Relaxed structures: AlB2As3

Hydrostatic pressure was applied to AlB2As3. The atoms and the lattice relaxed at each pressure.

AlB2As3 (P-6m2), at 2 GPa, relaxed in PBE+D3(BJ) (VASP):
{"group": "P-6m2", "cell": {"a": 3.367, "c": 20.595}, "sites": [["Al", "2g", 0, 0, 0.2252], ["As", "1c", "1/3", "2/3", 0], ["As", "1f", "2/3", "1/3", 0.5], ["As", "2h", "1/3", "2/3", 0.352], ["As", "2i", "2/3", "1/3", 0.1498], ["B", "1a", 0, 0, 0], ["B", "1b", 0, 0, 0.5], ["B", "2g", 0, 0, 0.328]]}

AlB2As3 (P-6m2), at 4 GPa, relaxed in PBE+D3(BJ) (VASP):
{"group": "P-6m2", "cell": {"a": 3.349, "c": 20.171}, "sites": [["Al", "2g", 0, 0, 0.2241], ["As", "1c", "1/3", "2/3", 0], ["As", "1f", "2/3", "1/3", 0.5], ["As", "2h", "1/3", "2/3", 0.3531], ["As", "2i", "2/3", "1/3", 0.1471], ["B", "1a", 0, 0, 0], ["B", "1b", 0, 0, 0.5], ["B", "2g", 0, 0, 0.3284]]}

AlB2As3 (P-6m2), at 6 GPa, relaxed in PBE+D3(BJ) (VASP):
{"group": "P-6m2", "cell": {"a": 3.333, "c": 19.844}, "sites": [["Al", "2g", 0, 0, 0.2234], ["As", "1c", "1/3", "2/3", 0], ["As", "1f", "2/3", "1/3", 0.5], ["As", "2h", "1/3", "2/3", 0.354], ["As", "2i", "2/3", "1/3", 0.1452], ["B", "1a", 0, 0, 0], ["B", "1b", 0, 0, 0.5], ["B", "2g", 0, 0, 0.3288]]}

AlB2As3 (P-6m2), at 8 GPa, relaxed in PBE+D3(BJ) (VASP):
{"group": "P-6m2", "cell": {"a": 3.318, "c": 19.573}, "sites": [["Al", "2g", 0, 0, 0.2228], ["As", "1c", "1/3", "2/3", 0], ["As", "1f", "2/3", "1/3", 0.5], ["As", "2h", "1/3", "2/3", 0.3547], ["As", "2i", "2/3", "1/3", 0.1436], ["B", "1a", 0, 0, 0], ["B", "1b", 0, 0, 0.5], ["B", "2g", 0, 0, 0.3292]]}
